Relaxed structures: MgPb3S3Se

In MgPb3S3Se, a fraction x of the Mg atoms was replaced by Zn. Every composition used one cell of 16 atoms with 2 of these sites, and the atoms and the lattice relaxed.

MgPb3S3Se (Amm2), relaxed in HSE06:
{"group": "Amm2", "cell": {"a": 4.139, "b": 8.331, "c": 11.687}, "sites": [["Mg", "2a", 0, 0, 0.4925], ["Pb", "2a", 0, 0, 0.9961], ["Pb", "4e", 0.5, 0.241, 0.2519], ["S", "2a", 0, 0, 0.271], ["S", "4e", 0.5, 0.2277, 0.4984], ["Se", "2a", 0, 0, 0.7397]]}

MgPb3S3Se (Amm2), relaxed in PBEsol:
{"group": "Amm2", "cell": {"a": 4.102, "b": 8.253, "c": 11.572}, "sites": [["Mg", "2a", 0, 0, 0.4937], ["Pb", "2a", 0, 0, 0.999], ["Pb", "4e", 0.5, 0.2418, 0.251], ["S", "2a", 0, 0, 0.2683], ["S", "4e", 0.5, 0.2273, 0.499], ["Se", "2a", 0, 0, 0.739]]}

MgPb3S3Se (Amm2), relaxed in r2SCAN:
{"group": "Amm2", "cell": {"a": 4.141, "b": 8.346, "c": 11.699}, "sites": [["Mg", "2a", 0, 0, 0.4931], ["Pb", "2a", 0, 0, 0.9967], ["Pb", "4e", 0.5, 0.2411, 0.2513], ["S", "2a", 0, 0, 0.271], ["S", "4e", 0.5, 0.2271, 0.4985], ["Se", "2a", 0, 0, 0.7395]]}

MgZnPb6S6Se2 (Imm2), unstable to distortion according to a learned potential, relaxed in PBEsol:
{"group": "Imm2", "cell": {"a": 8.222, "b": 8.224, "c": 11.476}, "sites": [["Mg", "2b", 0, 0.5, 0.9944], ["Pb", "2a", 0, 0, 0.9938], ["Pb", "2b", 0, 0.5, 0.5005], ["Pb", "8e", 0.2492, 0.2415, 0.2512], ["S", "2a", 0, 0, 0.2841], ["S", "2b", 0, 0.5, 0.7676], ["S", "8e", 0.2466, 0.2694, 0.9992], ["Se", "2a", 0, 0, 0.7255], ["Se", "2b", 0, 0.5, 0.2385], ["Zn", "2a", 0, 0, 0.4938]]}

MgZnPb6S6Se2 (Imm2), unstable to distortion according to a learned potential, relaxed in r2SCAN:
{"group": "Imm2", "cell": {"a": 8.319, "b": 8.352, "c": 11.591}, "sites": [["Mg", "2b", 0, 0.5, 0.506], ["Pb", "2a", 0, 0, 0.0103], ["Pb", "2b", 0, 0.5, 0.001], ["Pb", "8e", 0.2405, 0.2487, 0.7483], ["S", "2a", 0, 0, 0.7076], ["S", "2b", 0, 0.5, 0.7301], ["S", "8e", 0.235, 0.2581, 0.5017], ["Se", "2a", 0, 0, 0.28], ["Se", "2b", 0, 0.5, 0.2616], ["Zn", "2a", 0, 0, 0.5034]]}

ZnPb3S3Se (Amm2), relaxed in HSE06:
{"group": "Amm2", "cell": {"a": 4.203, "b": 8.334, "c": 11.457}, "sites": [["Pb", "2a", 0, 0, 0.9939], ["Pb", "4e", 0.5, 0.2406, 0.2525], ["S", "2a", 0, 0, 0.2884], ["S", "4e", 0.5, 0.2449, 0.4979], ["Se", "2a", 0, 0, 0.7208], ["Zn", "2a", 0, 0, 0.4959]]}

ZnPb3S3Se (Amm2), relaxed in PBEsol:
{"group": "Amm2", "cell": {"a": 4.118, "b": 8.189, "c": 11.373}, "sites": [["Pb", "2a", 0, 0, 0.9969], ["Pb", "4e", 0.5, 0.2417, 0.2514], ["S", "2a", 0, 0, 0.2811], ["S", "4e", 0.5, 0.2328, 0.4995], ["Se", "2a", 0, 0, 0.7263], ["Zn", "2a", 0, 0, 0.4938]]}

ZnPb3S3Se (Amm2), relaxed in r2SCAN:
{"group": "Amm2", "cell": {"a": 4.199, "b": 8.32, "c": 11.467}, "sites": [["Pb", "2a", 0, 0, 0.994], ["Pb", "4e", 0.5, 0.2404, 0.2518], ["S", "2a", 0, 0, 0.2891], ["S", "4e", 0.5, 0.2423, 0.4981], ["Se", "2a", 0, 0, 0.7209], ["Zn", "2a", 0, 0, 0.4961]]}
